Relaxed structures: Ti2Pt2Cu2InAl

One point defect at a time was put into Ti2Pt2Cu2InAl: Ti-on-Al antisite; Cu vacancy. The perfect cell has 32 atoms. Its lattice was held, and the atoms relaxed.

Ti2Pt2Cu2InAl (P-4m2), relaxed in SG4 (VASP):
{"group": "P-4m2", "cell": {"a": 4.319, "c": 6.363}, "sites": [["Al", "1d", 0, 0, 0.5], ["Cu", "2g", 0, 0.5, 0.7316], ["In", "1b", 0.5, 0.5, 0], ["Pt", "2g", 0, 0.5, 0.2703], ["Ti", "1a", 0, 0, 0], ["Ti", "1c", 0.5, 0.5, 0.5]]}

A neutral Ti-on-Al antisite in Ti2Pt2Cu2InAl (P-4m2), 32-atom cell, relaxed in r2SCAN (our DFT code):
{"group": "I-4m2", "cell": {"a": 8.675, "c": 12.795}, "sites": [["Al", "2b", 0, 0, 0.5], ["Al", "4f", 0, 0.5, 0.5049], ["Cu", "8i", 0, 0.2491, 0.6174], ["Cu", "8i", 0, 0.2649, 0.1171], ["In", "8h", 0.2479, 0.2521, 0.75], ["Pt", "8i", 0, 0.2392, 0.8899], ["Pt", "8i", 0, 0.2525, 0.3847], ["Ti", "2a", 0, 0, 0], ["Ti", "2c", 0, 0.5, 0.25], ["Ti", "2d", 0, 0.5, 0.75], ["Ti", "4e", 0, 0, 0.2509], ["Ti", "8g", 0.247, 0.247, 0.5]]}

A neutral Ti-on-Al antisite in Ti2Pt2Cu2InAl (P-4m2), 32-atom cell, relaxed in PBEsol (our DFT code):
{"group": "I-4m2", "cell": {"a": 8.628, "c": 12.747}, "sites": [["Al", "2c", 0, 0.5, 0.25], ["Al", "4e", 0, 0, 0.2544], ["Cu", "8i", 0, 0.2371, 0.867], ["Cu", "8i", 0, 0.2504, 0.3678], ["In", "8g", 0.2481, 0.2481, 0.5], ["Pt", "8i", 0, 0.2475, 0.1346], ["Pt", "8i", 0, 0.2606, 0.6398], ["Ti", "2a", 0, 0, 0], ["Ti", "2b", 0, 0, 0.5], ["Ti", "2d", 0, 0.5, 0.75], ["Ti", "4f", 0, 0.5, 0.001], ["Ti", "8h", 0.2469, 0.2531, 0.25]]}

A neutral Ti-on-Al antisite in Ti2Pt2Cu2InAl (P-4m2), 32-atom cell, relaxed in SG4 (VASP):
{"group": "I-4m2", "cell": {"a": 8.637, "c": 12.727}, "sites": [["Al", "2b", 0, 0, 0.5], ["Al", "4f", 0, 0.5, 0.5041], ["Cu", "8i", 0, 0.2493, 0.6177], ["Cu", "8i", 0, 0.2621, 0.1172], ["In", "8h", 0.2481, 0.2519, 0.75], ["Pt", "8i", 0, 0.2401, 0.8895], ["Pt", "8i", 0, 0.2525, 0.3844], ["Ti", "2a", 0, 0, 0], ["Ti", "2c", 0, 0.5, 0.25], ["Ti", "2d", 0, 0.5, 0.75], ["Ti", "4e", 0, 0, 0.2511], ["Ti", "8g", 0.247, 0.247, 0.5]]}

A neutral Cu vacancy in Ti2Pt2Cu2InAl (P-4m2), 32-atom cell, relaxed in r2SCAN (our DFT code):
{"group": "Imm2", "cell": {"a": 8.675, "b": 8.675, "c": 12.795}, "sites": [["Al", "4c", 0.2481, 0, 0.5008], ["Al", "4c", 0.2483, 0, 0.0006], ["Cu", "2a", 0, 0, 0.117], ["Cu", "2b", 0, 0.5, 0.1138], ["Cu", "2b", 0, 0.5, 0.6126], ["Cu", "8e", 0.2483, 0.253, 0.3852], ["In", "4d", 0, 0.2486, 0.7474], ["In", "4d", 0, 0.2521, 0.2516], ["Pt", "2a", 0, 0, 0.3852], ["Pt", "2a", 0, 0, 0.8813], ["Pt", "2b", 0, 0.5, 0.3897], ["Pt", "2b", 0, 0.5, 0.8843], ["Pt", "8e", 0.2478, 0.2504, 0.1148], ["Ti", "4c", 0.2467, 0, 0.7465], ["Ti", "4c", 0.2494, 0.5, 0.7502], ["Ti", "4d", 0, 0.2418, 0.5044], ["Ti", "4d", 0, 0.2495, 0.9988]]}

A neutral Cu vacancy in Ti2Pt2Cu2InAl (P-4m2), 32-atom cell, relaxed in PBEsol (our DFT code):
{"group": "Imm2", "cell": {"a": 8.628, "b": 8.628, "c": 12.747}, "sites": [["Al", "4c", 0.2473, 0, 0.5013], ["Al", "4c", 0.2482, 0, 0.0004], ["Cu", "2a", 0, 0, 0.1178], ["Cu", "2b", 0, 0.5, 0.1138], ["Cu", "2b", 0, 0.5, 0.6127], ["Cu", "8e", 0.2484, 0.2525, 0.3848], ["In", "4d", 0, 0.2481, 0.747], ["In", "4d", 0, 0.2527, 0.2518], ["Pt", "2a", 0, 0, 0.3845], ["Pt", "2a", 0, 0, 0.8815], ["Pt", "2b", 0, 0.5, 0.3899], ["Pt", "2b", 0, 0.5, 0.8843], ["Pt", "8e", 0.2473, 0.2496, 0.1149], ["Ti", "4c", 0.2467, 0, 0.7464], ["Ti", "4c", 0.2492, 0.5, 0.7504], ["Ti", "4d", 0, 0.2417, 0.5045], ["Ti", "4d", 0, 0.2495, 0.9987]]}

A neutral Cu vacancy in Ti2Pt2Cu2InAl (P-4m2), 32-atom cell, relaxed in SG4 (VASP):
{"group": "Imm2", "cell": {"a": 8.637, "b": 8.637, "c": 12.727}, "sites": [["Al", "4c", 0.247, 0, 0.5015], ["Al", "4c", 0.2484, 0, 0.0004], ["Cu", "2a", 0, 0, 0.118], ["Cu", "2b", 0, 0.5, 0.1139], ["Cu", "2b", 0, 0.5, 0.6128], ["Cu", "8e", 0.2483, 0.2528, 0.3847], ["In", "4d", 0, 0.2479, 0.7471], ["In", "4d", 0, 0.253, 0.2517], ["Pt", "2a", 0, 0, 0.3838], ["Pt", "2a", 0, 0, 0.8818], ["Pt", "2b", 0, 0.5, 0.3897], ["Pt", "2b", 0, 0.5, 0.8842], ["Pt", "8e", 0.2471, 0.2492, 0.1151], ["Ti", "4c", 0.2459, 0, 0.7461], ["Ti", "4c", 0.2493, 0.5, 0.7504], ["Ti", "4d", 0, 0.241, 0.5047], ["Ti", "4d", 0, 0.2494, 0.9987]]}
